Orthorhombic Y2Co3Al9 from first principles

The starting structure is Materials Project mp-11486.

Method
VASP relaxed the atoms and the lattice in PBE, with PBE PAW potentials (Al, Co, Y_sv), a 520 eV cutoff, Gaussian smearing of 0.1 eV and 4×4×3 k-points along the computed cell's own vectors. The spins are collinear and spin–orbit coupling is left out, so no moment has an orbital part. An atom's moment is the part within a sphere round it, so the atoms' moments needn't add up to the cell's.

Computing times, on virtual CPUs of a shared Intel Xeon server
Method | k-points | Work | Runs | Total CPU time
PBE (VASP) | 4×4×3 | 1 cell of 28 atoms, relaxed | 4 | 2.4 h
A total includes any relaxation, mostly from another method's geometry, and further runs for band edges, spin states, other properties or references, whose cells and meshes can differ.

The PBE formation energy is against the pure elements, each relaxed by the same method, and has no fitted corrections. In a test on known compounds, such values lay typically 0.05 eV per atom from measured enthalpies, and over 0.18 in one case of ten. It doesn't show whether the crystal is stable against other compounds.

Structure
The crystal is orthorhombic (Cmcm). Its 28-atom cell in fractional coordinates:
a, b, c = 7.379, 7.379, 9.326 Å; α, β, γ = 90°, 90°, 60.74°
Al 0.875 0.125 0.25
Al 0.125 0.875 0.75
Al 0.6677 0.3323 0.542
Al 0.3323 0.6677 0.042
Al 0.6677 0.3323 0.958
Al 0.3323 0.6677 0.458
Al 0.4463 0.3386 0.25
Al 0.5537 0.6614 0.75
Al 0.6614 0.5537 0.25
Al 0.3386 0.4463 0.75
Al 0.6648 0.9981 0.0709
Al 0.3352 0.0019 0.5709
Al 0.0019 0.3352 0.4291
Al 0.9981 0.6648 0.9291
Al 0.3352 0.0019 0.9291
Al 0.6648 0.9981 0.4291
Al 0.9981 0.6648 0.5709
Al 0.0019 0.3352 0.0709
Co 0 0 0
Co 0 0 0.5
Co 0.6709 0.6709 0
Co 0.3291 0.3291 0.5
Co 0.3291 0.3291 0
Co 0.6709 0.6709 0.5
Y 0.3278 0.9934 0.25
Y 0.6722 0.0066 0.75
Y 0.0066 0.6722 0.25
Y 0.9934 0.3278 0.75

Spin moments in μB, in the same order of atoms:
PBE: 0.00 0.00 0.00 0.00 0.00 0.00 0.00 0.00 0.00 0.00 0.00 0.00 0.00 0.00 0.00 0.00 0.00 0.00 0.00 0.00 0.00 0.00 0.00 0.00 0.00 0.00 0.00 0.00

Results
Net spin moment of the 28-atom cell: PBE gives 0.00 μB
Formation energy: PBE gives −0.564 eV/atom
Volume: PBE gives 15.82 Å³ per atom

In PBE the state given has no atom with a moment of 0.1 μB or more, and no gap or one of under 0.1 eV. Its spins started with sizes of 2.5 μB on Co. The crystal was first relaxed from a start with parallel spins, and two other patterns of signs were then tried at that geometry. Both ended with much the same moments as the first. An order that wasn't tried may lie lower. The relaxation kept the symmetry of the atoms and their starting spins. Any distortions of under 0.02 Å were then averaged out.

Experiment
The measured lattice constant a is 12.74 Å (Gladyshevskii et al., 1992), while PBE gives 12.733 Å. The measured lattice constant b is 7.4635 Å (Gladyshevskii et al., 1992), while PBE gives 7.461 Å. The measured lattice constant c is 9.321 Å (Gladyshevskii et al., 1992), while PBE gives 9.326 Å.